Relaxed structures: SiO2

The crystal structure of SiO2 was changed from Ima2 to fluorite, P3221 or P6222. The composition was held, and the atoms and the lattice relaxed within each structure's symmetry.

SiO2 (Ima2), relaxed in PBE+D2 (Quantum ESPRESSO):
{"group": "Ima2", "cell": {"a": 9.928, "b": 8.494, "c": 5.069}, "sites": [["O", "4a", 0, 0, 0.0746], ["O", "4b", 0.25, 0.0963, 0.0296], ["O", "8c", 0.061, 0.2056, 0.7004], ["Si", "8c", 0.0932, 0.1492, 0.0002]]}

SiO2 (Ima2), relaxed in PBE+D3 (SIESTA) (doubtful: it relaxed to a cell whose proportions differ from the given one's by over 8%):
{"group": "Ima2", "cell": {"a": 10.23, "b": 8.056, "c": 4.901}, "sites": [["O", "4a", 0, 0, 0.1024], ["O", "4b", 0.25, 0.0712, 0.0514], ["O", "8c", 0.0773, 0.1857, 0.676], ["Si", "8c", 0.1014, 0.1428, 0.9999]]}

SiO2 (Fm-3m), unstable to distortion according to a learned potential, relaxed in PBE+D2 (Quantum ESPRESSO):
{"group": "Fm-3m", "cell": {"a": 4.556}, "sites": [["O", "8c", 0.25, 0.25, 0.25], ["Si", "4a", 0, 0, 0]]}

SiO2 (P3221), relaxed in PBE+D2 (Quantum ESPRESSO):
{"group": "P3_221", "cell": {"a": 4.897, "c": 5.402}, "sites": [["O", "6c", 0.132, 0.7222, 0.5563], ["Si", "3a", 0, 0.4637, "1/3"]]}

SiO2 (P3221), relaxed in PBE+D3 (SIESTA):
{"group": "P3_221", "cell": {"a": 4.845, "c": 5.37}, "sites": [["O", "6c", 0.1155, 0.7126, 0.5654], ["Si", "3a", 0, 0.4582, "1/3"]]}

SiO2 (P6222), unstable to distortion according to a learned potential, relaxed in PBE+D2 (Quantum ESPRESSO):
{"group": "P6_222", "cell": {"a": 5.084, "c": 5.569}, "sites": [["O", "6j", 0.2073, 0.4146, 0.5], ["Si", "3c", 0, 0.5, "2/3"]]}
